Au2AsBi (I-42d)

Au2AsBi was built from In2AsBi (I-42d) by replacing In by Tl, then replacing Tl by Au.

How was it computed?
We optimised the atoms and lattice with plane-wave r2SCAN in VASP, keeping the symmetry. For comparison we relaxed it with PBEsol (GPAW) and the machine-learned potential MACE-MPA-0.

Computing times, on virtual CPUs of a shared AMD EPYC server
Method | k-points | One run
r2SCAN (VASP) | 8×8×8 | not given
r2SCAN (GPAW) | 8×8×8 | 11 min on 8 CPUs
PBEsol (GPAW) | 8×8×8 | 3.3 min on 8 CPUs
HSE06 (VASP) | 4×4×4 | not given
MACE-MPA-0 | n/a | under 1 s on 1 CPU
One run is the wall time to compute the 8-atom cell from scratch, at fixed geometry with those k-points, plus any analysis of its bands, orbitals and charges, which differs between methods.

The cell's proportions changed by 67% as it relaxed. A machine-learned potential finds that this structure, once disturbed, distorts and gains at least 45 meV per atom. The density of states is a broadened average over interpolated bands, and can be 20% or more from the value at the Fermi level itself.

Where are the atoms?
data_Au2AsBi
_symmetry_space_group_name_H-M 'I-42d'
_symmetry_Int_Tables_number 122
_cell_length_a 5.012
_cell_length_b 5.012
_cell_length_c 15.872
_cell_angle_alpha 90
_cell_angle_beta 90
_cell_angle_gamma 90
loop_
_atom_site_label
_atom_site_fract_x
_atom_site_fract_y
_atom_site_fract_z
As1 0 0 0.5
Au1 0.25 0.1623 0.375
Bi1 0 0 0

What does the calculation predict?
Property | Method and value
Formation energy (eV/atom) | r2SCAN gives 0.125, PBEsol gives 0.133, MACE-MPA-0 gives 0.079
Volume per atom (Å³) | r2SCAN gives 24.92, PBEsol gives 24.25, MACE-MPA-0 gives 25.29
Density of states at E_F (states/eV per atom) | r2SCAN gives 0.49, PBEsol gives 0.50

It has no band gap in r2SCAN, and the states at the Fermi level are mainly Bi p and Au d.

What is known of its stability?
At 0 K, MACE-MPA-0 finds it unstable, with imaginary vibration at the zone centre (down to 26i cm⁻¹). In r2SCAN it is unstable against its elements.